Relaxed structures: TaMo3S4Se4

One point defect at a time was put into TaMo3S4Se4: Se vacancy (site 1 of 4); Se vacancy (site 2 of 4); Mo-on-Se antisite (site 2 of 4). The perfect cell has 36 atoms. Its lattice was held, and the atoms relaxed.

TaMo3S4Se4 (P3m1), relaxed in rev-vdW-DF2 (VASP):
{"group": "P3m1", "cell": {"a": 3.27, "c": 25.257}, "sites": [["Mo", "1a", 0, 0, 0.6208], ["Mo", "1b", "1/3", "2/3", 0.3798], ["Mo", "1b", "1/3", "2/3", 0.8703], ["S", "1a", 0, 0, 0.319], ["S", "1a", 0, 0, 0.4406], ["S", "1b", "1/3", "2/3", 0.56], ["S", "1b", "1/3", "2/3", 0.6816], ["Se", "1a", 0, 0, 0.8035], ["Se", "1a", 0, 0, 0.9372], ["Se", "1b", "1/3", "2/3", 0.06], ["Se", "1b", "1/3", "2/3", 0.1982], ["Ta", "1a", 0, 0, 0.1291]]}

A neutral Se vacancy (site 1 of 4) in TaMo3S4Se4 (P3m1), 36-atom cell, relaxed in rev-vdW-DF2 (VASP):
{"group": "P31m", "cell": {"a": 5.664, "c": 25.257}, "sites": [["Mo", "1a", 0, 0, 0.3787], ["Mo", "2b", "1/3", "2/3", 0.3787], ["Mo", "3c", 0, 0.6667, 0.6199], ["Mo", "3c", 0, 0.6678, 0.1301], ["S", "1a", 0, 0, 0.5591], ["S", "1a", 0, 0, 0.6808], ["S", "2b", "1/3", "2/3", 0.5591], ["S", "2b", "1/3", "2/3", 0.6808], ["S", "3c", 0, 0.6667, 0.4395], ["S", "3c", 0, 0.6669, 0.3179], ["Se", "1a", 0, 0, 0.0647], ["Se", "2b", "1/3", "2/3", 0.0634], ["Se", "2b", "1/3", "2/3", 0.1971], ["Se", "3c", 0, 0.6665, 0.8019], ["Se", "3c", 0, 0.6671, 0.94], ["Ta", "1a", 0, 0, 0.8708], ["Ta", "2b", "1/3", "2/3", 0.8711]]}

A neutral Se vacancy (site 2 of 4) in TaMo3S4Se4 (P3m1), 36-atom cell, relaxed in rev-vdW-DF2 (VASP):
{"group": "P31m", "cell": {"a": 5.664, "c": 25.257}, "sites": [["Mo", "1a", 0, 0, 0.3797], ["Mo", "2b", "1/3", "2/3", 0.3796], ["Mo", "3c", 0, 0.6667, 0.6207], ["Mo", "3c", 0, 0.6676, 0.1293], ["S", "1a", 0, 0, 0.5599], ["S", "1a", 0, 0, 0.6815], ["S", "2b", "1/3", "2/3", 0.5599], ["S", "2b", "1/3", "2/3", 0.6815], ["S", "3c", 0, 0.6666, 0.4404], ["S", "3c", 0, 0.6669, 0.3188], ["Se", "1a", 0, 0, 0.1947], ["Se", "2b", "1/3", "2/3", 0.0622], ["Se", "2b", "1/3", "2/3", 0.196], ["Se", "3c", 0, 0.6666, 0.8017], ["Se", "3c", 0, 0.6667, 0.9399], ["Ta", "1a", 0, 0, 0.8707], ["Ta", "2b", "1/3", "2/3", 0.8708]]}

A neutral Mo-on-Se antisite (site 2 of 4) in TaMo3S4Se4 (P3m1), 36-atom cell, relaxed in rev-vdW-DF2 (VASP):
{"group": "P31m", "cell": {"a": 5.664, "c": 25.257}, "sites": [["Mo", "1a", 0, 0, 0.0461], ["Mo", "1a", 0, 0, 0.3773], ["Mo", "2b", "1/3", "2/3", 0.3773], ["Mo", "3c", 0, 0.6667, 0.6241], ["Mo", "3c", 0, 0.6868, 0.1216], ["S", "1a", 0, 0, 0.5632], ["S", "1a", 0, 0, 0.6851], ["S", "2b", "1/3", "2/3", 0.5632], ["S", "2b", "1/3", "2/3", 0.685], ["S", "3c", 0, 0.6664, 0.3164], ["S", "3c", 0, 0.6668, 0.4382], ["Se", "1a", 0, 0, 0.1922], ["Se", "2b", "1/3", "2/3", 0.0554], ["Se", "2b", "1/3", "2/3", 0.1878], ["Se", "3c", 0, 0.6648, 0.8083], ["Se", "3c", 0, 0.6703, 0.947], ["Ta", "1a", 0, 0, 0.8762], ["Ta", "2b", "1/3", "2/3", 0.8778]]}
